Relaxed structures: AuIn2

In AuIn2, one In atom in 16 was replaced by Mn or Sb. All runs used one cell of 24 atoms, in which the atoms and the lattice relaxed.

AuIn2 (Fm-3m), relaxed in r2SCAN+rVV10:
{"group": "Fm-3m", "cell": {"a": 6.525}, "sites": [["Au", "4a", 0, 0, 0], ["In", "8c", 0.25, 0.25, 0.25]]}

Mn substituting for In in AuIn2 (Fm-3m), 1 in 16, spin-polarized, relaxed in r2SCAN:
{"group": "F-43m", "cell": {"a": 13.087}, "sites": [["Au", "16e", 0.1229, 0.1229, 0.1229], ["Au", "16e", 0.1244, 0.1244, 0.6244], ["In", "4b", 0, 0, 0.5], ["In", "4c", 0.25, 0.25, 0.25], ["In", "4d", 0.25, 0.25, 0.75], ["In", "24f", 0, 0, 0.247], ["In", "24g", 0.0005, 0.25, 0.25], ["Mn", "4a", 0, 0, 0]]}

Mn substituting for In in AuIn2 (Fm-3m), 1 in 16, spin-polarized, relaxed in PBEsol:
{"group": "F-43m", "cell": {"a": 13.008}, "sites": [["Au", "16e", 0.1225, 0.1225, 0.1225], ["Au", "16e", 0.1243, 0.1243, 0.6243], ["In", "4b", 0, 0, 0.5], ["In", "4c", 0.25, 0.25, 0.25], ["In", "4d", 0.25, 0.25, 0.75], ["In", "24f", 0, 0, 0.2463], ["In", "24g", 0.0006, 0.25, 0.25], ["Mn", "4a", 0, 0, 0]]}

Mn substituting for In in AuIn2 (Fm-3m), 1 in 16, spin-polarized, relaxed in r2SCAN+rVV10:
{"group": "F-43m", "cell": {"a": 13.002}, "sites": [["Au", "16e", 0.1232, 0.1232, 0.1232], ["Au", "16e", 0.1245, 0.1245, 0.6245], ["In", "4b", 0, 0, 0.5], ["In", "4c", 0.25, 0.25, 0.25], ["In", "4d", 0.25, 0.25, 0.75], ["In", "24f", 0, 0, 0.2469], ["In", "24g", 0.0005, 0.25, 0.25], ["Mn", "4a", 0, 0, 0]]}

Sb substituting for In in AuIn2 (Fm-3m), 1 in 16, relaxed in r2SCAN:
{"group": "F-43m", "cell": {"a": 13.177}, "sites": [["Au", "16e", 0.1259, 0.1259, 0.6259], ["Au", "16e", 0.1261, 0.1261, 0.1261], ["In", "4b", 0, 0, 0.5], ["In", "4c", 0.25, 0.25, 0.25], ["In", "4d", 0.25, 0.25, 0.75], ["In", "24f", 0, 0, 0.2531], ["In", "24g", 0.0006, 0.25, 0.75], ["Sb", "4a", 0, 0, 0]]}

Sb substituting for In in AuIn2 (Fm-3m), 1 in 16, relaxed in PBEsol:
{"group": "F-43m", "cell": {"a": 13.11}, "sites": [["Au", "16e", 0.1256, 0.1256, 0.1256], ["Au", "16e", 0.1258, 0.1258, 0.6258], ["In", "4b", 0, 0, 0.5], ["In", "4c", 0.25, 0.25, 0.25], ["In", "4d", 0.25, 0.25, 0.75], ["In", "24f", 0, 0, 0.253], ["In", "24g", 0.0004, 0.25, 0.75], ["Sb", "4a", 0, 0, 0]]}

Sb substituting for In in AuIn2 (Fm-3m), 1 in 16, relaxed in r2SCAN+rVV10:
{"group": "F-43m", "cell": {"a": 13.093}, "sites": [["Au", "16e", 0.1259, 0.1259, 0.6259], ["Au", "16e", 0.1262, 0.1262, 0.1262], ["In", "4b", 0, 0, 0.5], ["In", "4c", 0.25, 0.25, 0.25], ["In", "4d", 0.25, 0.25, 0.75], ["In", "24f", 0, 0, 0.2532], ["In", "24g", 0.0006, 0.25, 0.75], ["Sb", "4a", 0, 0, 0]]}

Sb substituting for In in AuIn2 (Fm-3m), 1 in 16, relaxed in HSE06:
{"group": "F-43m", "cell": {"a": 13.198}, "sites": [["Au", "16e", 0.1257, 0.1257, 0.1257], ["Au", "16e", 0.126, 0.126, 0.626], ["In", "4b", 0, 0, 0.5], ["In", "4c", 0.25, 0.25, 0.25], ["In", "4d", 0.25, 0.25, 0.75], ["In", "24f", 0, 0, 0.2531], ["In", "24g", 0.0005, 0.25, 0.75], ["Sb", "4a", 0, 0, 0]]}

Sb substituting for In in AuIn2 (Fm-3m), 1 in 16, relaxed in HISS:
{"group": "F-43m", "cell": {"a": 13.117}, "sites": [["Au", "16e", 0.1258, 0.1258, 0.1258], ["Au", "16e", 0.126, 0.126, 0.626], ["In", "4b", 0, 0, 0.5], ["In", "4c", 0.25, 0.25, 0.25], ["In", "4d", 0.25, 0.25, 0.75], ["In", "24f", 0, 0, 0.2535], ["In", "24g", 0.0006, 0.25, 0.75], ["Sb", "4a", 0, 0, 0]]}
